Crystal record: K4PtPdF12 (R-3m)

This crystal was built from Cs4PtPdF12 (R-3m; itself made from Cs2PdF6 by substitution) by replacing Cs by K.

Method
Structure relaxed by PBE in the program VASP. Also run on that structure: the hybrid PBE0@PBE (GPAW). Relaxed separately: the machine-learned potential PET-MAD-S 1.6.

Computing times, on virtual CPUs of a shared server
Method | k-points | One run
PBE (VASP) | 4×4×4 | not given
SCAN (VASP) | 4×4×4 | not given
PBE0@PBE (GPAW) | 2×2×2 | 4.6 min on 4 CPUs
PET-MAD-S 1.6 | n/a | under 1 s on 1 CPU
One run is the wall time to compute the 18-atom cell from scratch, at fixed geometry with those k-points, plus any analysis of its bands, orbitals and charges, which differs between methods.

Spin-orbit coupling is left out of the properties listed below, though the crystal holds Pt.

Properties
Band gap (eV): PBE gives 1.62, PBE0@PBE gives 4.53
Formation energy (eV/atom): PBE gives −2.139, PET-MAD-S 1.6 gives −2.374
Volume per atom (Å³): PBE gives 16.95, PET-MAD-S 1.6 gives 15.36
Bulk modulus (GPa): PET-MAD-S 1.6 gives 24
Harmonic-mean electron mass (m_e): PBE gives 3.889

In PBE the gap is direct; the valence edge is mainly Pt d and F p; the conduction edge is mainly Pd d and F p.

Stability
At 0 K, PET-MAD-S 1.6 finds no imaginary vibration in a supercell of 72 atoms.

Structure
The crystal is trigonal (R-3m). Its primitive cell in POSCAR format:
K4PtPdF12
1.0
5.9961 0 0
-2.998 -5.1927 0
0 3.4618 -9.7982
F Pd K Pt
12 1 4 1
Direct
0.1145 0.7714 0.8859
0.657 0.7714 0.8859
0.848 0.2321 0.6162
0.3841 0.7682 0.6162
0.1145 0.229 0.8859
0.3841 0.2321 0.6162
0.6159 0.7679 0.3838
0.152 0.7679 0.3838
0.343 0.2286 0.1141
0.8855 0.771 0.1141
0.6159 0.2318 0.3838
0.8855 0.2286 0.1141
0 0 0
0.6254 0.2509 0.8763
0.8755 0.751 0.6265
0.1245 0.249 0.3735
0.3746 0.7491 0.1237
0.5 0 0.5